Ho2Ni12As7 (P-6)

The starting structure is Materials Project mp-1191795.

Method
VASP relaxed the atoms and the lattice in PBE, with PBE PAW potentials (Ni_pv, As, Ho_3), a 520 eV cutoff, Gaussian smearing of 0.1 eV and 3×3×7 k-points along the computed cell's own vectors. The spins are collinear and spin–orbit coupling is left out, so no moment has an orbital part. An atom's moment is the part within a sphere round it, so the atoms' moments needn't add up to the cell's.

Computing times, on virtual CPUs of a shared Intel Xeon server
Method | k-points | Work | Runs | Total CPU time
PBE (VASP) | 3×3×7 | 1 cell of 21 atoms, relaxed | 4 | 4.1 h
A total includes any relaxation, mostly from another method's geometry, and further runs for band edges, spin states, other properties or references, whose cells and meshes can differ.

The 4f electrons of Ho are frozen in the core, as in Ho³⁺, so no computed moment includes theirs. By Hund's rules the free ion has 10 μB, from spin and orbit together, and a crystal's field can lower that. The PBE formation energy is against the pure elements, each relaxed by the same method, and has no fitted corrections. In a test on known compounds, such values lay typically 0.05 eV per atom from measured enthalpies, and over 0.18 in one case of ten. It doesn't show whether the crystal is stable against other compounds.

Structure
The crystal is hexagonal (P-6). Its 21-atom cell in POSCAR format:
Ho2Ni12As7
1.0
9.3386 0 0
-4.6693 8.0875 0
0 0 3.8274
Ni As Ho
12 7 2
Direct
0.0572 0.4389 0
0.5611 0.6183 0
0.3817 0.9428 0
0.2806 0.1514 0
0.8486 0.1292 0
0.8708 0.7194 0
0.4255 0.3769 0.5
0.6231 0.0486 0.5
0.9514 0.5745 0.5
0.0956 0.21 0.5
0.79 0.8856 0.5
0.1144 0.9044 0.5
0.2864 0.4038 0
0.5962 0.8826 0
0.1174 0.7136 0
0.4074 0.1093 0.5
0.8907 0.2981 0.5
0.7019 0.5926 0.5
0 0 0
0.6667 0.3333 0
0.3333 0.6667 0.5

Spin moments in μB, without the 4f electrons of Ho, in the same order of atoms:
PBE: 0.00 0.00 0.00 0.00 0.00 0.00 0.00 0.00 0.00 0.00 0.00 0.00 0.00 0.00 0.00 0.00 0.00 0.00 0.00 0.00 0.00

Results
Property | Method and value
Net spin moment of the 21-atom cell, without the 4f electrons of Ho | PBE gives 0.00 μB
Formation energy | PBE gives −0.530 eV/atom
Volume | PBE gives 13.77 Å³ per atom

In PBE the state given has no atom with a moment of 0.1 μB or more, and no gap or one of under 0.1 eV. Its spins started with sizes of 1.5 μB on Ni. The crystal was first relaxed from a start with parallel spins, and two other patterns of signs were then tried at that geometry. Both ended with much the same moments as the first. An order that wasn't tried may lie lower. The relaxation kept the symmetry of the atoms and their starting spins. Any distortions of under 0.02 Å were then averaged out.